Relaxed structures: Fe2O3

In Fe2O3, the spins of the Fe atoms were started parallel, alternating in sign from one plane of Fe to the next, or absent. The atoms, the lattice and the sizes of the moments relaxed in each state.

Fe2O3 (R-3c), spins ferromagnetic, relaxed in r2SCAN (VASP):
{"group": "R-3c", "cell": {"a": 5.094, "c": 13.767}, "sites": [["Fe", "12c", 0, 0, 0.145], ["O", "18e", 0, 0.3053, 0.75]]}

Fe2O3 (R-3c), spins ferromagnetic, relaxed in PBEsol (VASP) (doubtful):
{"group": "R-3c", "cell": {"a": 4.711, "c": 13.211}, "sites": [["Fe", "12c", 0, 0, 0.1545], ["O", "18e", 0, 0.3138, 0.75]]}

Fe2O3 (R-3c), spins ferromagnetic, relaxed in vdW-DF-cx (SIESTA) (doubtful):
{"group": "R-3c", "cell": {"a": 4.726, "c": 13.208}, "sites": [["Fe", "12c", 0, 0, 0.1541], ["O", "18e", 0, 0.3138, 0.25]]}

Fe2O3 (started in R-3c), spins alternating (10-10) planes, relaxed in r2SCAN (VASP):
{"group": "C2/c", "cell": {"a": 8.77, "b": 5.014, "c": 5.375, "beta": 121.94}, "sites": [["Fe", "8f", 0.1089, 0.2514, 0.0679], ["O", "4e", 0, 0.4505, 0.25], ["O", "8f", 0.1544, 0.0885, 0.7524]]}

Fe2O3 (started in R-3c), spins alternating (10-10) planes, relaxed in PBEsol (VASP):
{"group": "C2/c", "cell": {"a": 8.703, "b": 4.885, "c": 5.309, "beta": 121.54}, "sites": [["Fe", "8f", 0.1097, 0.2528, 0.0631], ["O", "4e", 0, 0.4525, 0.25], ["O", "8f", 0.1556, 0.0832, 0.7499]]}

Fe2O3 (started in R-3c), spins alternating (10-10) planes, relaxed in vdW-DF-cx (SIESTA):
{"group": "C2/c", "cell": {"a": 8.771, "b": 4.951, "c": 5.311, "beta": 121.84}, "sites": [["Fe", "8f", 0.111, 0.2522, 0.07], ["O", "4e", 0, 0.4543, 0.25], ["O", "8f", 0.1545, 0.0845, 0.7512]]}

Fe2O3 (R-3c), no spin, relaxed in r2SCAN (VASP) (doubtful):
{"group": "R-3c", "cell": {"a": 4.715, "c": 13.285}, "sites": [["Fe", "12c", 0, 0, 0.1537], ["O", "18e", 0, 0.3155, 0.25]]}

Fe2O3 (R-3c), no spin, relaxed in PBEsol (VASP):
{"group": "R-3c", "cell": {"a": 4.671, "c": 13.341}, "sites": [["Fe", "12c", 0, 0, 0.1534], ["O", "18e", 0, 0.3152, 0.75]]}

Fe2O3 (R-3c), no spin, relaxed in vdW-DF-cx (SIESTA):
{"group": "R-3c", "cell": {"a": 4.696, "c": 13.262}, "sites": [["Fe", "12c", 0, 0, 0.1536], ["O", "18e", 0, 0.3164, 0.75]]}
